Ba2TeO5 (C2/c)

This crystal was built from Pb2TeO5 (C2/c) by replacing Pb by Ba.

Method
VASP relaxed the cell in PBEsol, with PBE PAW potentials (O, Te, Ba_sv), a 520 eV cutoff, Gaussian smearing of 0.02 eV. That geometry also served for the hybrid HSE06@PBE (GPAW) and LAK (VASP). A copy was also relaxed with the machine-learned potential SevenNet-0.

Computing times, on virtual CPUs of a shared server
Method | k-points | One run
PBEsol (VASP) | 5×5×4 | not given
LAK (VASP) | 5×5×4 | not given
HSE06@PBE (GPAW) | 3×3×2 | 3.9 min on 6 CPUs
SevenNet-0 | n/a | under 1 s on 1 CPU
One run is the wall time to compute the 16-atom cell from scratch, at fixed geometry with those k-points, plus any analysis of its bands, orbitals and charges, which differs between methods.

Spin-orbit coupling is left out of the properties listed below, though the crystal holds Te.

Structure
{"space_group": "C2/c (No. 15)", "abc_angstrom": [13.012, 6.115, 7.682], "angles": [90, 123.21, 90], "sites": [["O", "8f", 0.0535, 0.282, 0.1236], ["O", "8f", 0.1681, 0.0941, 0.6259], ["O", "4e", 0, 0.1303, 0.75], ["Te", "4a", 0, 0, 0], ["Ba", "8f", 0.3378, 0.0058, 0.5185]]}

Ba has 7 O at 2.60 to 2.96 Å; Te has 6 O at 1.91 to 2.08 Å.

Stability
At 0 K, SevenNet-0 finds no imaginary vibration at the zone centre.

Properties
Property | Method and value
Band gap (eV) | PBEsol gives 2.45, HSE06@PBE gives 4.14, LAK gives 3.33
Formation energy (eV/atom) | PBEsol gives −2.148, SevenNet-0 gives −2.099
Volume per atom (Å³) | PBEsol gives 15.98, SevenNet-0 gives 16.65
Bulk modulus (GPa) | SevenNet-0 gives 78
Harmonic-mean electron mass (m_e) | PBEsol gives 0.505

In PBEsol the gap is direct; the valence edge is mainly O p; the conduction edge is mainly O p and Te s.